Relaxed structures: AuInTe2

Films of AuInTe2 with (100) faces were cut to different thicknesses. Each has the bulk's composition, and bare surfaces. Indices refer to the conventional cell of the ordered crystal (P21). The in-plane lattice was held at the bulk's, and all atoms relaxed.

The (100) surface of AuInTe2 (P21), 6.8 Å film, relaxed in PBEsol:
8
Lattice="4.4506 0 0 0 7.74 0 0 0 16.9599" pbc="T T F"
Te 1.119 0.967 6.338
Te 2.514 4.699 6.707
Au 0.044 6.403 6.901
In 3.418 2.154 7.724
In 1.193 5.319 9.236
Au 2.27 1.07 10.059
Te 0.289 2.774 10.253
Te 3.345 6.506 10.622

The (100) surface of AuInTe2 (P21), 13.7 Å film, relaxed in PBEsol:
16
Lattice="4.4506 0 0 0 7.74 0 0 0 23.7972" pbc="T T F"
Te 0.932 0.938 6.504
Te 2.558 4.526 6.71
Au 0.038 6.281 6.928
In 3.24 1.992 8.01
In 1.416 5.358 9.18
Te 0.283 3.039 10.376
Au 2.168 1.194 10.455
Te 3.556 6.683 10.536
Te 1.331 0.656 13.261
Au 4.394 6.145 13.342
Te 2.509 4.3 13.422
In 3.642 1.982 14.617
In 1.014 5.348 15.788
Au 2.264 1.059 16.869
Te 0.333 2.813 17.087
Te 3.157 6.402 17.293

The (100) surface of AuInTe2 (P21), 20.5 Å film, relaxed in PBEsol:
24
Lattice="4.4506 0 0 0 7.74 0 0 0 30.6346" pbc="T T F"
Te 0.898 0.9 6.604
Te 2.517 4.489 6.809
Au 4.442 6.248 7.033
In 3.201 1.957 8.105
In 1.361 5.313 9.283
Te 0.237 2.984 10.475
Au 2.122 1.148 10.556
Te 3.498 6.635 10.649
Te 1.242 0.647 13.402
Te 2.664 4.12 13.45
Au 4.438 6.074 13.38
In 3.569 1.839 14.949
In 1.344 5.367 15.686
Te 0.438 3.086 17.185
Te 3.468 6.559 17.232
Au 2.213 1.132 17.255
Te 1.273 0.571 19.985
Au 4.347 6.058 20.078
Te 2.462 4.222 20.159
In 3.587 1.893 21.352
In 0.975 5.249 22.53
Au 2.217 0.958 23.601
Te 0.292 2.717 23.825
Te 3.123 6.306 24.031
